Relaxed structures: LaScBr4Cl2

A uniaxial stress strained LaScBr4Cl2 along [001]. Positive strain is tensile. Indices refer to the conventional cell of the ordered crystal (Pm). The atoms and the rest of the lattice relaxed, so that the only stress is the imposed one.

LaScBr4Cl2 (Pm), relaxed in r2SCAN:
{"group": "Pm", "cell": {"a": 8.599, "b": 3.783, "c": 8.758, "beta": 116.58}, "sites": [["Br", "1a", 0.2669, 0, 0.8807], ["Br", "1b", 0.4351, 0.5, 0.3106], ["Br", "1b", 0.7158, 0.5, 0.1341], ["Br", "1b", 0.874, 0.5, 0.5731], ["Cl", "1a", 0.123, 0, 0.4016], ["Cl", "1a", 0.5841, 0, 0.7107], ["La", "1b", 0.3213, 0.5, 0.6495], ["Sc", "1a", 0.6799, 0, 0.3397]]}

LaScBr4Cl2 (Pm), -1.5% uniaxial strain along [001], relaxed in PBEsol:
{"group": "Pm", "cell": {"a": 7.918, "b": 3.801, "c": 8.355, "beta": 113.66}, "sites": [["Br", "1a", 0.2568, 0, 0.8896], ["Br", "1b", 0.44, 0.5, 0.3148], ["Br", "1b", 0.7316, 0.5, 0.1242], ["Br", "1b", 0.8837, 0.5, 0.5901], ["Cl", "1a", 0.0926, 0, 0.3898], ["Cl", "1a", 0.5797, 0, 0.7019], ["La", "1b", 0.3055, 0.5, 0.6448], ["Sc", "1a", 0.7102, 0, 0.3448]]}

LaScBr4Cl2 (Pm), -0.75% uniaxial strain along [001], relaxed in PBEsol:
{"group": "Pm", "cell": {"a": 7.924, "b": 3.796, "c": 8.419, "beta": 113.9}, "sites": [["Br", "1a", 0.2573, 0, 0.8882], ["Br", "1b", 0.4398, 0.5, 0.3149], ["Br", "1b", 0.7311, 0.5, 0.1253], ["Br", "1b", 0.8835, 0.5, 0.5888], ["Cl", "1a", 0.0927, 0, 0.3909], ["Cl", "1a", 0.58, 0, 0.7025], ["La", "1b", 0.3057, 0.5, 0.6452], ["Sc", "1a", 0.7098, 0, 0.3442]]}

LaScBr4Cl2 (Pm), +0.75% uniaxial strain along [001], relaxed in r2SCAN:
{"group": "Pm", "cell": {"a": 8.58, "b": 3.781, "c": 8.823, "beta": 116.71}, "sites": [["Br", "1a", 0.2665, 0, 0.88], ["Br", "1b", 0.4353, 0.5, 0.3102], ["Br", "1b", 0.7166, 0.5, 0.1348], ["Br", "1b", 0.874, 0.5, 0.572], ["Cl", "1a", 0.1224, 0, 0.4028], ["Cl", "1a", 0.5839, 0, 0.7112], ["La", "1b", 0.3206, 0.5, 0.6504], ["Sc", "1a", 0.6807, 0, 0.3386]]}

LaScBr4Cl2 (Pm), +0.75% uniaxial strain along [001], relaxed in PBEsol (doubtful: it relaxed to a cell whose proportions differ from the given one's by over 8%):
{"group": "Pm", "cell": {"a": 7.935, "b": 3.789, "c": 8.546, "beta": 114.3}, "sites": [["Br", "1a", 0.2578, 0, 0.8853], ["Br", "1b", 0.4395, 0.5, 0.3151], ["Br", "1b", 0.7305, 0.5, 0.1279], ["Br", "1b", 0.8831, 0.5, 0.5866], ["Cl", "1a", 0.0933, 0, 0.393], ["Cl", "1a", 0.5805, 0, 0.703], ["La", "1b", 0.306, 0.5, 0.6456], ["Sc", "1a", 0.7093, 0, 0.3435]]}

LaScBr4Cl2 (Pm), +1.5% uniaxial strain along [001], relaxed in r2SCAN:
{"group": "Pm", "cell": {"a": 8.572, "b": 3.779, "c": 8.888, "beta": 116.85}, "sites": [["Br", "1a", 0.2661, 0, 0.8793], ["Br", "1b", 0.4357, 0.5, 0.3099], ["Br", "1b", 0.7173, 0.5, 0.1358], ["Br", "1b", 0.8745, 0.5, 0.571], ["Cl", "1a", 0.1224, 0, 0.4038], ["Cl", "1a", 0.5832, 0, 0.7114], ["La", "1b", 0.3195, 0.5, 0.6509], ["Sc", "1a", 0.6812, 0, 0.3379]]}

LaScBr4Cl2 (Pm), +1.5% uniaxial strain along [001], relaxed in PBEsol (doubtful: it relaxed to a cell whose proportions differ from the given one's by over 8%):
{"group": "Pm", "cell": {"a": 7.94, "b": 3.785, "c": 8.61, "beta": 114.47}, "sites": [["Br", "1a", 0.2581, 0, 0.8837], ["Br", "1b", 0.4395, 0.5, 0.3151], ["Br", "1b", 0.7304, 0.5, 0.1294], ["Br", "1b", 0.8828, 0.5, 0.5855], ["Cl", "1a", 0.0935, 0, 0.3941], ["Cl", "1a", 0.5806, 0, 0.7031], ["La", "1b", 0.306, 0.5, 0.6457], ["Sc", "1a", 0.7091, 0, 0.3433]]}

LaScBr4Cl2 (Pm), +1.5% uniaxial strain along [001], other dimensions held, relaxed in r2SCAN:
{"group": "Pm", "cell": {"a": 8.622, "b": 3.783, "c": 8.889, "beta": 116.9}, "sites": [["Br", "1a", 0.2669, 0, 0.8782], ["Br", "1b", 0.4358, 0.5, 0.3104], ["Br", "1b", 0.7158, 0.5, 0.1364], ["Br", "1b", 0.8737, 0.5, 0.5706], ["Cl", "1a", 0.124, 0, 0.4043], ["Cl", "1a", 0.5831, 0, 0.7111], ["La", "1b", 0.3209, 0.5, 0.6505], ["Sc", "1a", 0.6798, 0, 0.3386]]}

LaScBr4Cl2 (Pm), +1.5% uniaxial strain along [001], other dimensions held, relaxed in PBEsol (doubtful: it relaxed to a cell whose proportions differ from the given one's by over 8%):
{"group": "Pm", "cell": {"a": 7.949, "b": 3.792, "c": 8.61, "beta": 114.39}, "sites": [["Br", "1a", 0.2582, 0, 0.883], ["Br", "1b", 0.44, 0.5, 0.3156], ["Br", "1b", 0.7307, 0.5, 0.1303], ["Br", "1b", 0.8829, 0.5, 0.5858], ["Cl", "1a", 0.0933, 0, 0.3942], ["Cl", "1a", 0.5797, 0, 0.702], ["La", "1b", 0.3057, 0.5, 0.645], ["Sc", "1a", 0.7095, 0, 0.3441]]}
